Relaxed structures: AlP

In AlP, every Al atom was replaced by B, Ga or In. Each began in the structure of AlP, and the atoms and the lattice relaxed within its symmetry.

InP (F-43m), relaxed in r2SCAN+D3(BJ) (GPAW):
{"group": "F-43m", "cell": {"a": 5.873}, "sites": [["In", "4a", 0, 0, 0], ["P", "4d", 0.25, 0.25, 0.75]]}

GaP (F-43m), held on the lattice of AlP, relaxed in r2SCAN (VASP):
{"group": "F-43m", "cell": {"a": 5.472}, "sites": [["Ga", "4a", 0, 0, 0], ["P", "4d", 0.25, 0.25, 0.75]]}

GaP (F-43m), held on the lattice of AlP, relaxed in r2SCAN+D3(BJ) (GPAW):
{"group": "F-43m", "cell": {"a": 5.459}, "sites": [["Ga", "4a", 0, 0, 0], ["P", "4d", 0.25, 0.25, 0.75]]}
